Relaxed structures: CuGaCl4

In CuGaCl4, every Cu atom was replaced by Li, Ag or Au. Each began in the structure of CuGaCl4, and the atoms and the lattice relaxed within its symmetry.

CuGaCl4 (C2/m), unstable to distortion according to a learned potential, relaxed in PBE+D3(BJ) (VASP):
{"group": "C2/m", "cell": {"a": 11.719, "b": 3.556, "c": 6.197, "beta": 101.31}, "sites": [["Cl", "4i", 0.1134, 0.5, 0.8513], ["Cl", "4i", 0.1204, 0, 0.3863], ["Cu", "2a", 0, 0, 0], ["Ga", "2d", 0, 0.5, 0.5]]}

LiGaCl4 (C2/m), relaxed in PBE+D3(BJ) (VASP):
{"group": "C2/m", "cell": {"a": 11.865, "b": 3.555, "c": 6.117, "beta": 101.53}, "sites": [["Cl", "4i", 0.1136, 0.5, 0.8505], ["Cl", "4i", 0.1191, 0, 0.3855], ["Ga", "2d", 0, 0.5, 0.5], ["Li", "2a", 0, 0, 0]]}
